Relaxed structures: La3TiAl2O9

One point defect at a time was put into La3TiAl2O9: O vacancy (site 2 of 4); O vacancy (site 3 of 4). The perfect cell has 30 atoms. Its lattice was held, and the atoms relaxed.

A neutral O vacancy (site 2 of 4) in La3TiAl2O9 (Cmmm), 30-atom cell, spin-polarized, relaxed in r2SCAN:
29
Lattice="5.4094 0 3.8666 -5.4094 0 3.8666 2.7047 -8.1338 0" pbc="T T T"
O 2.714 -8.13 1.93
O 0.001 -5.364 1.943
La 2.715 -5.399 1.936
La 0.007 -2.74 1.928
O 2.739 -2.748 1.929
La 2.706 -0.006 1.947
Ti -2.703 -8.115 3.867
O 1.168 -6.87 3.867
O 6.636 -6.758 3.867
O 3.999 -6.661 3.867
O -1.423 -6.611 3.867
Al 0 -5.387 3.867
Al 5.403 -5.385 3.867
O 1.459 -4.174 3.867
O -3.981 -4.1 3.867
O -1.248 -3.954 3.867
O 4.129 -4.011 3.867
Al 2.723 -2.762 3.867
Al -2.673 -2.736 3.867
O 1.316 -1.492 3.867
O -3.932 -1.366 3.867
O 3.992 -1.38 3.867
Ti -0.075 -0.069 3.867
O 2.714 -8.13 5.804
O 0.001 -5.364 5.791
La 2.715 -5.399 5.798
La 0.007 -2.74 5.806
O 2.739 -2.748 5.804
La 2.706 -0.006 5.786

A neutral O vacancy (site 2 of 4) in La3TiAl2O9 (Cmmm), 30-atom cell, spin-polarized, relaxed in PBEsol:
29
Lattice="5.3942 0 3.8344 -5.3942 0 3.8344 2.6971 -8.0955 0" pbc="T T T"
La 2.717 -5.361 1.914
O 0.006 -5.346 1.92
La 0.015 -2.725 1.908
O 2.728 -2.73 1.91
O -0.014 -0.019 1.912
La 2.692 -0.003 1.934
Ti 8.082 -8.079 3.834
O 1.15 -6.855 3.834
O 6.626 -6.743 3.834
O -1.436 -6.564 3.834
O 3.98 -6.641 3.834
Al 0.005 -5.365 3.834
Al 5.393 -5.361 3.834
O 1.468 -4.166 3.834
O -3.954 -4.082 3.834
O 4.124 -3.99 3.834
O -1.223 -3.923 3.834
Al -2.645 -2.698 3.834
Al 2.715 -2.745 3.834
O 1.307 -1.488 3.834
O 3.976 -1.373 3.834
O -3.935 -1.339 3.834
Ti -0.074 -0.065 3.834
O 0.006 -5.346 5.749
La 2.692 -0.003 5.735
La 2.717 -5.361 5.755
La 0.015 -2.725 5.761
O 2.728 -2.73 5.759
O -0.014 -0.019 5.756

A neutral O vacancy (site 3 of 4) in La3TiAl2O9 (Cmmm), 30-atom cell, spin-polarized, relaxed in r2SCAN:
29
Lattice="5.4094 0 3.8666 -5.4094 0 3.8666 2.7047 -8.1338 0" pbc="T T T"
La 2.759 -5.395 1.933
O -0.028 -5.347 1.933
O 2.605 -2.846 1.933
La 0.008 -2.721 1.933
O -0.05 -0.113 1.933
O 4.008 -1.415 3.748
O 1.299 -6.715 3.843
O 4.113 -6.712 3.762
Al 0 -5.385 3.822
O 4.064 -4.072 3.826
O -4.007 -1.415 3.825
O 6.709 -6.715 3.891
Al 5.409 -5.385 3.912
O -1.345 -4.072 3.908
Al -2.704 -2.749 3.876
Al 2.706 -2.749 3.857
O 1.402 -1.415 3.908
Ti 0.001 0.001 3.869
O -1.297 -6.712 3.971
O 1.344 -4.074 3.954
O -1.401 -1.415 3.986
La 0.015 -8.093 5.8
O 2.762 -7.996 5.8
La 2.655 -5.387 5.8
La -0.01 -2.776 5.8
O 2.804 -2.718 5.8
La 2.699 -0.038 5.8
O 1.344 -4.074 7.646
Ti 0.001 0.001 7.731

A neutral O vacancy (site 3 of 4) in La3TiAl2O9 (Cmmm), 30-atom cell, spin-polarized, relaxed in PBEsol:
29
Lattice="5.3942 0 3.8344 -5.3942 0 3.8344 2.6971 -8.0955 0" pbc="T T T"
La 2.732 -5.372 1.917
O -0.038 -5.329 1.917
O 2.573 -2.834 1.917
La 0.008 -2.719 1.917
O -0.065 -0.14 1.917
O 4.091 -6.685 3.705
O 4.003 -1.402 3.688
O 1.295 -6.694 3.807
Al -0.001 -5.364 3.82
Al 5.393 -5.364 3.849
O 4.055 -4.051 3.783
Al -2.694 -2.733 3.844
Al 2.7 -2.733 3.825
O -3.996 -1.399 3.778
Ti 0.001 0 3.837
O 6.689 -6.694 3.862
O -1.339 -4.051 3.886
O 1.344 -4.057 3.937
O 1.398 -1.399 3.891
O -1.303 -6.685 3.964
O -1.391 -1.402 3.98
La 0.012 -8.065 5.752
O 2.767 -7.935 5.752
La 2.668 -5.362 5.752
La -0.006 -2.747 5.752
O 2.823 -2.693 5.752
La 2.696 -0.028 5.752
O 1.344 -4.057 7.567
Ti 0.001 0 7.666
